Relaxed structures: SiGe2N4

One point defect at a time was put into SiGe2N4: N vacancy (site 3 of 4); N vacancy (site 4 of 4); Ge vacancy (site 2 of 2). The perfect cell has 28 atoms. Its lattice was held, and the atoms relaxed.

A neutral N vacancy (site 3 of 4) in SiGe2N4 (P21/m), 28-atom cell, spin-polarized, relaxed in PBEsol (GPAW):
27
Lattice="0 0 6.0706 3.9784 6.8405 0 -4.0087 6.8579 0" pbc="T T T"
N -1.188 2.261 0.759
N 2.574 4.796 0.759
Si 1.422 8.038 0.759
Ge -1.672 8.062 0.759
N -0.007 9.004 0.759
Ge 0.235 10.848 0.759
N -2.592 8.874 2.228
N 1.123 11.53 2.247
Ge -0.272 2.781 2.266
N -0.071 4.643 2.254
Ge 1.668 5.285 2.273
Si -1.436 5.726 2.32
N 1.448 7.134 2.281
N -1.177 2.269 3.794
N 2.535 4.73 3.794
N -1.446 6.626 3.794
Si 1.405 8.062 3.794
Ge -1.707 8.471 3.794
N 0.035 9.126 3.794
Ge 0.276 10.955 3.794
Ge -0.272 2.781 5.322
N -0.071 4.643 5.334
Ge 1.668 5.285 5.315
Si -1.436 5.726 5.268
N 1.448 7.134 5.307
N 1.123 11.53 5.341
N -2.592 8.874 5.36

A neutral N vacancy (site 4 of 4) in SiGe2N4 (P21/m), 28-atom cell, spin-polarized, relaxed in PBEsol (GPAW):
27
Lattice="0 0 6.0706 3.9784 6.8405 0 -4.0087 6.8579 0" pbc="T T T"
N -1.164 2.186 0.759
N -1.463 6.574 0.759
Si 1.374 8.046 0.759
Ge -1.702 8.415 0.759
N -0.003 9.125 0.759
Ge 0.175 10.982 0.759
Ge 1.714 5.233 2.208
Ge -0.31 2.772 2.277
N -0.052 4.598 2.291
Si -1.419 5.671 2.278
N 1.398 7.111 2.259
N -2.582 8.966 2.273
N 1.152 11.471 2.266
N -1.161 2.179 3.794
N 2.582 4.807 3.794
N -1.46 6.587 3.794
Si 1.4 8.001 3.794
Ge -1.682 8.443 3.794
N 0.045 9.089 3.794
Ge 0.266 10.926 3.794
Ge -0.31 2.772 5.312
N -0.052 4.598 5.297
Si -1.419 5.671 5.31
N 1.398 7.111 5.329
N -2.582 8.966 5.315
N 1.152 11.471 5.322
Ge 1.714 5.233 5.38

A neutral Ge vacancy (site 2 of 2) in SiGe2N4 (P21/m), 28-atom cell, spin-polarized, relaxed in PBEsol (GPAW):
27
Lattice="0 0 6.0706 3.9784 6.8405 0 -4.0087 6.8579 0" pbc="T T T"
N -1.099 2.164 0.759
N 2.488 4.59 0.759
N -1.489 6.604 0.759
Si 1.454 8.035 0.759
Ge -1.676 8.484 0.759
N 0.064 9.06 0.759
Ge -0.293 2.791 2.277
N -0.082 4.619 2.28
Ge 1.667 5.26 2.251
Si -1.466 5.668 2.267
N 1.456 7.125 2.277
N -2.582 8.956 2.283
N 1.11 11.523 2.318
N -1.141 2.201 3.794
N 2.512 4.747 3.794
N -1.444 6.6 3.794
Si 1.432 8.026 3.794
Ge -1.69 8.443 3.794
N 0.046 9.084 3.794
Ge 0.226 10.933 3.794
Ge -0.293 2.791 5.311
N -0.082 4.619 5.309
Ge 1.667 5.26 5.338
Si -1.466 5.668 5.321
N 1.456 7.125 5.311
N -2.582 8.956 5.306
N 1.11 11.523 5.271
